Relaxed structures: Th2NBiO

In Th2NBiO, a fraction x of the O atoms was replaced by S. Every composition used one cell of 10 atoms with 2 of these sites, and the atoms and the lattice relaxed.

Th2NBiO (I-4m2), relaxed in r2SCAN (VASP):
{"group": "I-4m2", "cell": {"a": 4.085, "c": 13.031}, "sites": [["Bi", "2a", 0, 0, 0], ["N", "2d", 0, 0.5, 0.75], ["O", "2c", 0, 0.5, 0.25], ["Th", "4e", 0, 0, 0.343]]}

Th2NBiO (I-4m2), relaxed in LAK (VASP):
{"group": "I-4m2", "cell": {"a": 4.134, "c": 13.241}, "sites": [["Bi", "2a", 0, 0, 0], ["N", "2d", 0, 0.5, 0.75], ["O", "2c", 0, 0.5, 0.25], ["Th", "4e", 0, 0, 0.3415]]}

Th2NBiO (I-4m2), relaxed in OFR2 (VASP):
{"group": "I-4m2", "cell": {"a": 4.052, "c": 12.895}, "sites": [["Bi", "2a", 0, 0, 0], ["N", "2d", 0, 0.5, 0.75], ["O", "2c", 0, 0.5, 0.25], ["Th", "4e", 0, 0, 0.3437]]}

Th4N2Bi2SO (C222), relaxed in PBEsol (VASP):
{"group": "C222", "cell": {"a": 5.897, "b": 13.059, "c": 5.893}, "sites": [["Bi", "4k", 0.25, 0.25, 0.7587], ["N", "2b", 0, 0.5, 0], ["N", "2d", 0, 0, 0.5], ["O", "2c", 0, 0.5, 0.5], ["S", "2a", 0, 0, 0], ["Th", "8l", 0.2324, 0.402, 0.2677]]}

Th4N2Bi2SO (C222), relaxed in LAK (VASP):
{"group": "C222", "cell": {"a": 6.033, "b": 13.469, "c": 6.038}, "sites": [["Bi", "4k", 0.25, 0.25, 0.7451], ["N", "2b", 0, 0.5, 0], ["N", "2d", 0, 0, 0.5], ["O", "2a", 0, 0, 0], ["S", "2c", 0, 0.5, 0.5], ["Th", "8l", 0.2326, 0.0954, 0.2322]]}

Th4N2Bi2SO (C222), relaxed in OFR2 (VASP):
{"group": "C222", "cell": {"a": 5.902, "b": 13.114, "c": 5.901}, "sites": [["Bi", "4k", 0.25, 0.25, 0.7569], ["N", "2b", 0, 0.5, 0], ["N", "2d", 0, 0, 0.5], ["O", "2c", 0, 0.5, 0.5], ["S", "2a", 0, 0, 0], ["Th", "8l", 0.2322, 0.402, 0.2678]]}

Th2NBiS (I-4m2), relaxed in r2SCAN (VASP):
{"group": "I-4m2", "cell": {"a": 4.317, "c": 13.63}, "sites": [["Bi", "2a", 0, 0, 0], ["N", "2d", 0, 0.5, 0.75], ["S", "2c", 0, 0.5, 0.25], ["Th", "4e", 0, 0, 0.3532]]}

Th2NBiS (I-4m2), relaxed in PBEsol (VASP):
{"group": "I-4m2", "cell": {"a": 4.266, "c": 13.412}, "sites": [["Bi", "2a", 0, 0, 0], ["N", "2d", 0, 0.5, 0.75], ["S", "2c", 0, 0.5, 0.25], ["Th", "4e", 0, 0, 0.3546]]}

Th2NBiS (I-4m2), relaxed in LAK (VASP):
{"group": "I-4m2", "cell": {"a": 4.386, "c": 13.838}, "sites": [["Bi", "2a", 0, 0, 0], ["N", "2d", 0, 0.5, 0.75], ["S", "2c", 0, 0.5, 0.25], ["Th", "4e", 0, 0, 0.3512]]}

Th2NBiS (I-4m2), relaxed in OFR2 (VASP):
{"group": "I-4m2", "cell": {"a": 4.274, "c": 13.485}, "sites": [["Bi", "2a", 0, 0, 0], ["N", "2d", 0, 0.5, 0.75], ["S", "2c", 0, 0.5, 0.25], ["Th", "4e", 0, 0, 0.3545]]}
